Crystal record: KAgPdBr4 (Pmmm)

KAgPdBr4 was derived from K2PdBr4 (P4/mmm) by replacing 50% of the K by Cs in an ordered pattern, then replacing Cs by Ag.

Method
We optimised the atoms and lattice with plane-wave PBE in our DFT code, keeping the symmetry. We then ran the hybrid HSE06@PBE (GPAW) on the result. For comparison we relaxed it with the machine-learned potential PET-MAD-S 1.6.

Computing times, on virtual CPUs of a shared Intel Xeon (Granite Rapids) server
Method | k-points | One run
PBE (our DFT code) | 5×3×3 | 48 s on 1 CPU
r2SCAN (VASP) | 5×3×3 | not given
HSE06@PBE (GPAW) | 3×2×2 | not given
PET-MAD-S 1.6 | n/a | 1.4 s on 1 CPU
One run is the wall time to compute the 7-atom cell from scratch, at fixed geometry with those k-points, plus any analysis of its bands, orbitals and charges, which differs between methods.

A machine-learned potential finds that this structure, once disturbed, distorts and gains at least 57 meV per atom. The formation energy's elemental references include the Br2 molecule.

Properties
Band gap (eV): PBE gives 0.81, HSE06@PBE gives 2.10
Formation energy (eV/atom): PBE gives −0.769, PET-MAD-S 1.6 gives −0.940
Volume per atom (Å³): PBE gives 31.36, PET-MAD-S 1.6 gives 29.75
Harmonic-mean electron mass (m_e): PBE gives 0.732
Harmonic-mean hole mass (m_e): PBE gives 1.48
Highest TO phonon at Γ (cm⁻¹): PBE gives 247, PET-MAD-S 1.6 gives 250

In PBE the gap is indirect; the valence edge is mainly Br p and Pd d; the conduction edge is mainly Br p and Pd d. Local-orbital LDA in the program SIESTA disagrees on the volume per atom, giving 26.74 Å³.

Stability
At 0 K, PBE finds it unstable, with imaginary vibration at the zone centre (down to 36i cm⁻¹).

Structure
The crystal is orthorhombic (Pmmm). Its primitive cell in extended XYZ format, in Å:
7
Lattice="4.034 0 0 0 7.5669 0 0 0 7.1925" pbc="T T T"
Ag 2.017 0 3.596
K 2.017 3.783 0
Br 0 1.69 5.403
Br 0 5.877 1.79
Br 0 1.69 1.79
Br 0 5.877 5.403
Pd 0 0 0